Computed properties of YAgAl (Pnma)

This crystal was derived from YAgAl (Imm2; itself a constructed crystal) by relaxing it anew from a structure of space group Pnma.

The geometry is from r2SCAN (500 eV cutoff) under symmetry constraints. Values from the hybrid HSE12s, PBEsol and the machine-learned potential PET-OMat-S follow a separate relaxation.

Computing times, on virtual CPUs of a shared AMD EPYC server
Method | k-points | One run
r2SCAN | 4×7×4 | 81 s on 1 CPU
PBEsol | 4×7×4 | 48 s on 1 CPU
r2SCAN (second run) | 4×7×4 | 54 s on 1 CPU
HSE12s | 4×7×4 | 60 s on 6 CPUs
PET-OMat-S | n/a | under 1 s on 1 CPU
One run is the wall time to compute the 12-atom cell from scratch, at fixed geometry with those k-points, plus any analysis of its bands, orbitals and charges, which differs between methods.

HSE12s tends to make a metal's bands too wide and its moments too large, so a GGA is often nearer to measurement. HSE12s is a refit of the screened hybrid HSE06, with more exact exchange of half the range. The density of states is a broadened average over interpolated bands, and can be 20% or more from the value at the Fermi level itself.

The crystal is orthorhombic (Pnma). Its primitive cell in POSCAR format:
YAgAl
1.0
7.2266 0 0
0 4.5577 0
0 0 7.8088
Al Y Ag
4 4 4
Direct
0.693 0.25 0.0842
0.307 0.75 0.9158
0.807 0.75 0.5842
0.193 0.25 0.4158
0.505 0.25 0.7087
0.495 0.75 0.2913
0.995 0.75 0.2087
0.005 0.25 0.7913
0.795 0.25 0.414
0.205 0.75 0.586
0.705 0.75 0.914
0.295 0.25 0.086

Property | r2SCAN | HSE12s | PBEsol | PET-OMat-S
Formation energy (eV/atom) | −0.466 | n/a | −0.462 | −0.438
Volume per atom (Å³) | 21.43 | 21.75 | 20.82 | 21.61
Bulk modulus (GPa) | 81 | n/a | 85 | 72
Density of states within 0.4 eV of E_F (states/eV per atom) | 0.54 | 0.48 | 0.64 | n/a
Shear modulus (GPa) | 46 | n/a | 44 | 31
Debye temperature from elasticity (K) | 337 | n/a | 326 | 279
Highest phonon at Γ (cm⁻¹) | n/a | n/a | 287 | 273

It has no band gap in r2SCAN. It has none in HSE12s either.

At 0 K, PBEsol finds no imaginary vibration at the zone centre. In r2SCAN another structure, of space group Imm2, lies 19 meV/atom lower.